Relaxed structures: Ca2Sn2AsP

The outermost plane of Ca on both faces of a (110) film of Ca2Sn2AsP was replaced by Sr, Y or Ba. The film has 24 atoms in its cell. They relaxed, at the in-plane lattice that an earlier step gave it.

A (110) film of Ca2Sn2AsP, about 12 Å thick, relaxed in PBEsol:
24
Lattice="8.8226 0 0 0 5.903 0 0 0 21.8505" pbc="T T F"
Sn 3.384 2.952 6.422
As 5.932 2.952 6.352
P 0.015 0 6.547
Sn 2.463 0 6.574
Ca 6.02 0 6.569
Ca 8.816 2.952 6.663
Sn 2.527 2.952 9.346
Ca 5.974 2.952 9.391
Ca 0.021 0 9.48
Sn 3.357 0 9.543
As 5.909 0 9.469
P 0.046 2.952 9.481
Sn 3.357 2.952 12.307
P 0.046 0 12.37
Ca 0.021 2.952 12.371
As 5.909 2.952 12.382
Sn 2.527 0 12.504
Ca 5.974 0 12.46
Ca 8.816 0 15.187
P 0.015 2.952 15.303
Sn 2.463 2.952 15.276
Ca 6.02 2.952 15.281
Sn 3.384 0 15.428
As 5.932 0 15.499

A (110) film of Ca2Sn2AsP, about 12 Å thick, with Sr for the outermost Ca, relaxed in PBEsol:
24
Lattice="8.8226 0 0 0 5.903 0 0 0 22.1465" pbc="T T F"
As 5.932 2.952 6.489
Sr 5.882 0 6.567
Sn 3.409 2.952 6.585
P 0.007 0 6.675
Sn 2.443 0 6.681
Sr 0.086 2.952 6.654
Sn 2.531 2.952 9.525
Ca 5.993 2.952 9.538
Ca 0.023 0 9.612
Sn 3.367 0 9.636
As 5.913 0 9.626
P 0.056 2.952 9.64
P 0.056 0 12.507
Ca 0.023 2.952 12.535
Sn 3.367 2.952 12.511
As 5.913 2.952 12.52
Sn 2.531 0 12.622
Ca 5.993 0 12.608
Sr 0.086 0 15.492
P 0.007 2.952 15.472
Sn 2.443 2.952 15.465
Sn 3.409 0 15.562
Sr 5.882 2.952 15.58
As 5.932 0 15.657

A (110) film of Ca2Sn2AsP, about 12 Å thick, with Y for the outermost Ca, relaxed in PBEsol:
24
Lattice="8.8226 0 0 0 5.903 0 0 0 22.1465" pbc="T T F"
Sn 2.531 0 6.46
Sn 3.292 2.952 6.638
As 5.989 2.952 6.552
P 8.759 0 6.726
Y 6.059 0 6.858
Y 0.026 2.952 6.94
Sn 3.288 0 9.397
As 5.908 0 9.603
P 0.041 2.952 9.601
Sn 2.594 2.952 9.586
Ca 5.921 2.952 9.596
Ca 0.056 0 9.652
P 0.041 0 12.545
Ca 0.056 2.952 12.494
As 5.908 2.952 12.544
Sn 2.594 0 12.56
Ca 5.921 0 12.551
Sn 3.288 2.952 12.75
Y 0.026 0 15.207
Y 6.059 2.952 15.289
P 8.759 2.952 15.42
Sn 3.292 0 15.508
As 5.989 0 15.594
Sn 2.531 2.952 15.686

A (110) film of Ca2Sn2AsP, about 12 Å thick, with Ba for the outermost Ca, relaxed in PBEsol:
24
Lattice="8.8226 0 0 0 5.903 0 0 0 22.1465" pbc="T T F"
Ba 5.781 0 6.252
Ba 0.179 2.952 6.424
Sn 2.408 0 6.723
Sn 3.458 2.952 6.66
As 5.977 2.952 6.724
P 8.786 0 6.752
As 5.911 0 9.505
Sn 2.518 2.952 9.549
Ca 0.017 0 9.636
Sn 3.374 0 9.604
P 0.052 2.952 9.592
Ca 6.003 2.952 9.646
Ca 6.003 0 12.5
Ca 0.017 2.952 12.51
Sn 3.374 2.952 12.542
P 0.052 0 12.554
Sn 2.518 0 12.597
As 5.911 2.952 12.641
As 5.977 0 15.423
Sn 2.408 2.952 15.424
P 8.786 2.952 15.394
Sn 3.458 0 15.486
Ba 0.179 0 15.723
Ba 5.781 2.952 15.894
